Relaxed structures: Rb2AsP2

One point defect at a time was put into Rb2AsP2: P vacancy; As vacancy. The perfect cell has 30 atoms. Its lattice was held, and the atoms relaxed.

Rb2AsP2 (Fmmm), relaxed in HSE06:
{"group": "Fmmm", "cell": {"a": 9.227, "b": 9.866, "c": 14.881}, "sites": [["As", "8i", 0, 0, 0.3493], ["P", "16n", 0.2114, 0, 0.428], ["Rb", "8f", 0.25, 0.25, 0.25], ["Rb", "8h", 0, 0.2244, 0]]}

Rb2AsP2 (Fmmm), relaxed in PBEsol:
{"group": "Fmmm", "cell": {"a": 9.074, "b": 9.704, "c": 14.615}, "sites": [["As", "8i", 0, 0, 0.3457], ["P", "16n", 0.2158, 0, 0.4264], ["Rb", "8f", 0.25, 0.25, 0.25], ["Rb", "8h", 0, 0.2264, 0]]}

Rb2AsP2 (Fmmm), relaxed in r2SCAN+D4:
{"group": "Fmmm", "cell": {"a": 9.137, "b": 9.772, "c": 14.666}, "sites": [["As", "8i", 0, 0, 0.3464], ["P", "16n", 0.2137, 0, 0.4268], ["Rb", "8f", 0.25, 0.25, 0.25], ["Rb", "8h", 0, 0.2225, 0]]}

A neutral P vacancy in Rb2AsP2 (Fmmm), 30-atom cell, spin-polarized, relaxed in HSE06:
29
Lattice="0 -4.9332 -7.4407 0 -4.9332 7.4407 -13.8411 -4.9332 0" pbc="T T T"
Rb -7.028 -7.486 -3.834
Rb -11.452 -7.423 -3.695
Rb -2.323 -7.392 -3.702
As -4.644 -9.866 -2.236
As -0.032 -4.933 -2.214
As -8.6 -4.933 -1.646
P -10.857 -4.933 -1.152
P -6.593 -9.866 -1.064
P -2.697 -9.866 -1.057
P -11.933 -9.866 -1.027
P -1.987 -4.933 -1.046
Rb -0.013 -7.658 0.022
Rb -4.674 -7.147 0.013
Rb -4.674 -2.72 0.013
Rb -0.013 -2.208 0.022
Rb -9.274 -11.975 0.081
Rb -9.274 -7.758 0.081
P -7.494 -4.933 0.463
P -11.198 -4.933 0.949
P -11.941 -9.866 1.117
P -6.595 -9.866 1.078
P -2.706 -9.866 1.085
P -1.992 -4.933 1.095
As -9.196 -4.933 2.115
As -4.655 -9.866 2.263
As -0.05 -4.933 2.283
Rb -7.028 -7.314 3.607
Rb -11.452 -7.377 3.746
Rb -2.323 -7.407 3.739

A neutral P vacancy in Rb2AsP2 (Fmmm), 30-atom cell, spin-polarized, relaxed in PBEsol:
29
Lattice="0 -4.8521 -7.3073 0 -4.8521 7.3073 -13.6113 -4.8521 0" pbc="T T T"
Rb -6.895 -7.355 -3.761
Rb -11.257 -7.289 -3.621
Rb -2.28 -7.27 -3.64
As -4.563 -9.704 -2.254
As -0.032 -4.852 -2.232
As -8.475 -4.852 -1.65
P -6.521 -9.704 -1.074
P -2.608 -9.704 -1.067
P -10.73 -4.852 -1.131
P -1.995 -4.852 -1.055
P -11.697 -9.704 -1.035
Rb -0.01 -7.516 0.017
Rb -4.587 -7.048 0.007
Rb -4.587 -2.656 0.007
Rb -0.01 -2.189 0.017
Rb -9.134 -11.779 0.083
Rb -9.134 -7.63 0.083
P -7.347 -4.852 0.446
P -11.042 -4.852 0.984
P -11.706 -9.704 1.117
P -6.521 -9.704 1.076
P -2.617 -9.704 1.084
P -2 -4.852 1.096
As -9.027 -4.852 2.116
As -4.574 -9.704 2.27
As -0.049 -4.852 2.293
Rb -6.895 -7.201 3.546
Rb -11.257 -7.268 3.686
Rb -2.28 -7.287 3.668

A neutral P vacancy in Rb2AsP2 (Fmmm), 30-atom cell, spin-polarized, relaxed in r2SCAN:
29
Lattice="0 -4.9077 -7.3888 0 -4.9077 7.3888 -13.7923 -4.9077 0" pbc="T T T"
Rb -6.986 -7.446 -3.81
Rb -11.402 -7.371 -3.657
Rb -2.31 -7.352 -3.682
As -4.626 -9.815 -2.255
As -0.028 -4.908 -2.23
As -8.609 -4.908 -1.651
P -6.58 -9.815 -1.074
P -2.675 -9.815 -1.069
P -10.867 -4.908 -1.116
P -1.988 -4.908 -1.055
P -11.879 -9.815 -1.032
Rb -0.009 -7.638 0.014
Rb -4.65 -7.094 0.002
Rb -4.65 -2.722 0.002
Rb -0.009 -2.177 0.014
Rb -9.25 -11.892 0.084
Rb -9.25 -7.739 0.084
P -7.469 -4.908 0.453
P -11.17 -4.908 0.998
P -11.891 -9.815 1.118
P -6.579 -9.815 1.074
P -2.682 -9.815 1.08
P -1.996 -4.908 1.093
As -9.153 -4.908 2.129
As -4.635 -9.815 2.266
As -0.05 -4.908 2.292
Rb -6.986 -7.277 3.579
Rb -11.402 -7.352 3.731
Rb -2.31 -7.371 3.706

A neutral P vacancy in Rb2AsP2 (Fmmm), 30-atom cell, spin-polarized, relaxed in r2SCAN+D4:
29
Lattice="0 -4.8859 -7.3332 0 -4.8859 7.3332 -13.705 -4.8859 0" pbc="T T T"
Rb -6.939 -7.413 -3.784
Rb -2.295 -7.319 -3.658
Rb -11.327 -7.333 -3.626
As -4.595 -9.772 -2.258
As -0.026 -4.886 -2.234
As -8.549 -4.886 -1.643
P -6.547 -9.772 -1.076
P -2.646 -9.772 -1.071
P -10.806 -4.886 -1.109
P -1.985 -4.886 -1.058
P -11.793 -9.772 -1.033
Rb -0.009 -7.607 0.01
Rb -4.625 -7.057 -0.003
Rb -4.625 -2.715 -0.003
Rb -0.009 -2.165 0.01
Rb -9.19 -11.836 0.088
Rb -9.19 -7.708 0.088
P -7.415 -4.886 0.467
P -11.112 -4.886 1.001
P -11.807 -9.772 1.115
P -6.545 -9.772 1.071
P -2.653 -9.772 1.077
P -1.995 -4.886 1.089
As -9.102 -4.886 2.137
As -4.604 -9.772 2.263
As -0.051 -4.886 2.289
Rb -6.939 -7.245 3.55
Rb -11.327 -7.325 3.707
Rb -2.295 -7.339 3.675

A neutral As vacancy in Rb2AsP2 (Fmmm), 30-atom cell, spin-polarized, relaxed in HSE06:
{"group": "Fmm2", "cell": {"a": 9.866, "b": 27.682, "c": 14.881}, "sites": [["As", "4a", 0, 0, 0.9756], ["As", "8c", 0, 0.1654, 0.1847], ["As", "8c", 0, 0.1655, 0.4853], ["P", "8c", 0, 0.0733, 0.9019], ["P", "8c", 0, 0.0796, 0.7629], ["P", "8c", 0, 0.0947, 0.4069], ["P", "8c", 0, 0.0947, 0.263], ["P", "8c", 0, 0.2358, 0.2632], ["P", "8c", 0, 0.2359, 0.407], ["Rb", "8b", 0.25, 0.25, 0.0859], ["Rb", "8d", 0.2348, 0, 0.3209], ["Rb", "16e", 0.2219, 0.1682, 0.8354], ["Rb", "16e", 0.2488, 0.086, 0.5851]]}

A neutral As vacancy in Rb2AsP2 (Fmmm), 30-atom cell, spin-polarized, relaxed in PBEsol:
{"group": "Fmm2", "cell": {"a": 9.704, "b": 27.223, "c": 14.615}, "sites": [["As", "4a", 0, 0, 0.9793], ["As", "8c", 0, 0.1655, 0.4889], ["As", "8c", 0, 0.1656, 0.181], ["P", "8c", 0, 0.0748, 0.9028], ["P", "8c", 0, 0.0807, 0.7603], ["P", "8c", 0, 0.0933, 0.408], ["P", "8c", 0, 0.0933, 0.2612], ["P", "8c", 0, 0.2374, 0.2617], ["P", "8c", 0, 0.2375, 0.4085], ["Rb", "8b", 0.25, 0.25, 0.0858], ["Rb", "8d", 0.2381, 0, 0.3211], ["Rb", "16e", 0.2239, 0.1679, 0.8354], ["Rb", "16e", 0.2484, 0.085, 0.5853]]}

A neutral As vacancy in Rb2AsP2 (Fmmm), 30-atom cell, spin-polarized, relaxed in r2SCAN:
{"group": "Fmm2", "cell": {"a": 9.815, "b": 27.585, "c": 14.778}, "sites": [["As", "4a", 0, 0, 0.977], ["As", "8c", 0, 0.1654, 0.4874], ["As", "8c", 0, 0.1657, 0.183], ["P", "8c", 0, 0.0738, 0.9015], ["P", "8c", 0, 0.0797, 0.7612], ["P", "8c", 0, 0.0943, 0.4074], ["P", "8c", 0, 0.0945, 0.2621], ["P", "8c", 0, 0.2363, 0.4081], ["P", "8c", 0, 0.2364, 0.2629], ["Rb", "8b", 0.25, 0.25, 0.086], ["Rb", "8d", 0.2335, 0, 0.3208], ["Rb", "16e", 0.2211, 0.1683, 0.8358], ["Rb", "16e", 0.2493, 0.0853, 0.585]]}

A neutral As vacancy in Rb2AsP2 (Fmmm), 30-atom cell, spin-polarized, relaxed in r2SCAN+D4:
{"group": "Fmm2", "cell": {"a": 9.772, "b": 27.41, "c": 14.666}, "sites": [["As", "4a", 0, 0, 0.9783], ["As", "8c", 0, 0.1654, 0.4884], ["As", "8c", 0, 0.1657, 0.1818], ["P", "8c", 0, 0.0741, 0.9018], ["P", "8c", 0, 0.0796, 0.7605], ["P", "8c", 0, 0.0939, 0.4078], ["P", "8c", 0, 0.0941, 0.2615], ["P", "8c", 0, 0.2367, 0.4085], ["P", "8c", 0, 0.2368, 0.2623], ["Rb", "8b", 0.25, 0.25, 0.0859], ["Rb", "8d", 0.233, 0, 0.3208], ["Rb", "16e", 0.221, 0.1683, 0.8358], ["Rb", "16e", 0.2487, 0.0847, 0.5852]]}
